Computed properties of BaNdPt4 (F-43m)

BaNdPt4 was built from BaLaPt4 (F-43m) by replacing La by Nd.

How was it computed?
We optimised the atoms and lattice with plane-wave PBEsol in VASP, keeping the symmetry. We then ran PBEsol+SOC (VASP) on the result.

Computing times, on virtual CPUs of a shared Intel Xeon server
Method | k-points | One run
PBEsol (VASP) | 8×8×8 | 62 s on 8 CPUs
PBEsol+SOC (VASP) | 8×8×8 | 8.1 min on 12 CPUs
r2SCAN (VASP) | 8×8×8 | 4.2 min on 6 CPUs
One run is the wall time to compute the 6-atom cell from scratch, at fixed geometry with those k-points, plus any analysis of its bands, orbitals and charges, which differs between methods.

PBEsol: Without U the 4f levels lie too near the Fermi level. PBEsol+SOC: Without U the 4f levels lie too near the Fermi level; the spins' axis needn't be the easy one; such a functional's orbital moments tend to be too small, by 30 to 50% in metallic Fe and Co and several times over in CoO; the orbital moments and any gap depend on which of an open shell's states the run finds, which needn't be the lowest. The spins were started parallel, and another order may lie lower.

Where are the atoms?
data_BaNdPt4
_symmetry_space_group_name_H-M 'F-43m'
_symmetry_Int_Tables_number 216
_cell_length_a 7.777
_cell_length_b 7.777
_cell_length_c 7.777
_cell_angle_alpha 90
_cell_angle_beta 90
_cell_angle_gamma 90
loop_
_atom_site_label
_atom_site_fract_x
_atom_site_fract_y
_atom_site_fract_z
Ba1 0 0 0
Nd1 0.25 0.25 0.25
Pt1 0.1246 0.1246 0.6246

What does the calculation predict?
Method | Formation energy (eV/atom) | Spin moment per atom (μB) | Volume per atom (Å³)
PBEsol | −0.860 | 0.56 | 19.60
PBEsol+SOC | n/a | 0.56 | n/a

It has no band gap in PBEsol, and the states at the Fermi level are mainly Nd f and Pt d. OptPBE-vdW in the program VASP disagrees on the volume per atom, giving 20.99 Å³. The hybrid HSE06 in the program VASP has no result, as it failed a test of convergence. The hybrid HSE12 in the program VASP has no result, as it failed a test of convergence.

What is known of its stability?
At 0 K, the machine-learned potential MACE-MPA-0 finds no imaginary vibration in a supercell of 48 atoms.